Relaxed structures: TaW3

In TaW3, one Ta atom in 8 was replaced by Sc or Zr. All runs used one cell of 32 atoms, in which the atoms and the lattice relaxed.

TaW3 (P4/mmm), relaxed in HSE06:
{"group": "P4/mmm", "cell": {"a": 4.513, "c": 3.19}, "sites": [["Ta", "1a", 0, 0, 0], ["W", "1c", 0.5, 0.5, 0], ["W", "2e", 0, 0.5, 0.5]]}

TaW3 (P4/mmm), relaxed in HISS:
{"group": "P4/mmm", "cell": {"a": 4.504, "c": 3.185}, "sites": [["Ta", "1a", 0, 0, 0], ["W", "1c", 0.5, 0.5, 0], ["W", "2e", 0, 0.5, 0.5]]}

Sc substituting for Ta in TaW3 (P4/mmm), 1 in 8, relaxed in r2SCAN:
{"group": "I4/mmm", "cell": {"a": 9.04, "c": 12.791}, "sites": [["Sc", "2a", 0, 0, 0], ["Ta", "2b", 0, 0, 0.5], ["Ta", "4c", 0, 0.5, 0], ["Ta", "4d", 0, 0.5, 0.25], ["Ta", "4e", 0, 0, 0.2492], ["W", "8f", 0.25, 0.25, 0.25], ["W", "8h", 0.2493, 0.2493, 0], ["W", "16n", 0, 0.2492, 0.3752], ["W", "16n", 0, 0.2525, 0.126]]}

Sc substituting for Ta in TaW3 (P4/mmm), 1 in 8, relaxed in PBEsol:
{"group": "I4/mmm", "cell": {"a": 8.996, "c": 12.724}, "sites": [["Sc", "2a", 0, 0, 0], ["Ta", "2b", 0, 0, 0.5], ["Ta", "4c", 0, 0.5, 0], ["Ta", "4d", 0, 0.5, 0.25], ["Ta", "4e", 0, 0, 0.2492], ["W", "8f", 0.25, 0.25, 0.25], ["W", "8h", 0.2493, 0.2493, 0], ["W", "16n", 0, 0.2493, 0.3752], ["W", "16n", 0, 0.2522, 0.1259]]}

Sc substituting for Ta in TaW3 (P4/mmm), 1 in 8, relaxed in HSE06:
{"group": "I4/mmm", "cell": {"a": 9.027, "c": 12.773}, "sites": [["Sc", "2a", 0, 0, 0], ["Ta", "2b", 0, 0, 0.5], ["Ta", "4c", 0, 0.5, 0], ["Ta", "4d", 0, 0.5, 0.25], ["Ta", "4e", 0, 0, 0.249], ["W", "8f", 0.25, 0.25, 0.25], ["W", "8h", 0.2491, 0.2491, 0], ["W", "16n", 0, 0.2491, 0.3753], ["W", "16n", 0, 0.2527, 0.1261]]}

Sc substituting for Ta in TaW3 (P4/mmm), 1 in 8, relaxed in HISS:
{"group": "I4/mmm", "cell": {"a": 9.012, "c": 12.754}, "sites": [["Sc", "2a", 0, 0, 0], ["Ta", "2b", 0, 0, 0.5], ["Ta", "4c", 0, 0.5, 0], ["Ta", "4d", 0, 0.5, 0.25], ["Ta", "4e", 0, 0, 0.2489], ["W", "8f", 0.25, 0.25, 0.25], ["W", "8h", 0.249, 0.249, 0], ["W", "16n", 0, 0.249, 0.3753], ["W", "16n", 0, 0.2529, 0.1262]]}

Zr substituting for Ta in TaW3 (P4/mmm), 1 in 8, relaxed in r2SCAN:
{"group": "I4/mmm", "cell": {"a": 9.052, "c": 12.8}, "sites": [["Ta", "2b", 0, 0, 0.5], ["Ta", "4c", 0, 0.5, 0], ["Ta", "4d", 0, 0.5, 0.25], ["Ta", "4e", 0, 0, 0.2504], ["W", "8f", 0.25, 0.25, 0.25], ["W", "8h", 0.2493, 0.2493, 0.5], ["W", "16n", 0, 0.2495, 0.3752], ["W", "16n", 0, 0.2522, 0.1261], ["Zr", "2a", 0, 0, 0]]}

Zr substituting for Ta in TaW3 (P4/mmm), 1 in 8, relaxed in PBEsol:
{"group": "I4/mmm", "cell": {"a": 9.007, "c": 12.735}, "sites": [["Ta", "2b", 0, 0, 0.5], ["Ta", "4c", 0, 0.5, 0], ["Ta", "4d", 0, 0.5, 0.25], ["Ta", "4e", 0, 0, 0.2505], ["W", "8f", 0.25, 0.25, 0.25], ["W", "8h", 0.2493, 0.2493, 0.5], ["W", "16n", 0, 0.2496, 0.3752], ["W", "16n", 0, 0.252, 0.1259], ["Zr", "2a", 0, 0, 0]]}

Zr substituting for Ta in TaW3 (P4/mmm), 1 in 8, relaxed in HSE06:
{"group": "I4/mmm", "cell": {"a": 9.039, "c": 12.777}, "sites": [["Ta", "2b", 0, 0, 0.5], ["Ta", "4c", 0, 0.5, 0], ["Ta", "4d", 0, 0.5, 0.25], ["Ta", "4e", 0, 0, 0.2503], ["W", "8f", 0.25, 0.25, 0.25], ["W", "8h", 0.2494, 0.2494, 0.5], ["W", "16n", 0, 0.2495, 0.3752], ["W", "16n", 0, 0.2522, 0.126], ["Zr", "2a", 0, 0, 0]]}

Zr substituting for Ta in TaW3 (P4/mmm), 1 in 8, relaxed in HISS:
{"group": "I4/mmm", "cell": {"a": 9.022, "c": 12.761}, "sites": [["Ta", "2b", 0, 0, 0.5], ["Ta", "4c", 0, 0.5, 0], ["Ta", "4d", 0, 0.5, 0.25], ["Ta", "4e", 0, 0, 0.2503], ["W", "8f", 0.25, 0.25, 0.25], ["W", "8h", 0.2494, 0.2494, 0.5], ["W", "16n", 0, 0.2495, 0.3752], ["W", "16n", 0, 0.2524, 0.1261], ["Zr", "2a", 0, 0, 0]]}
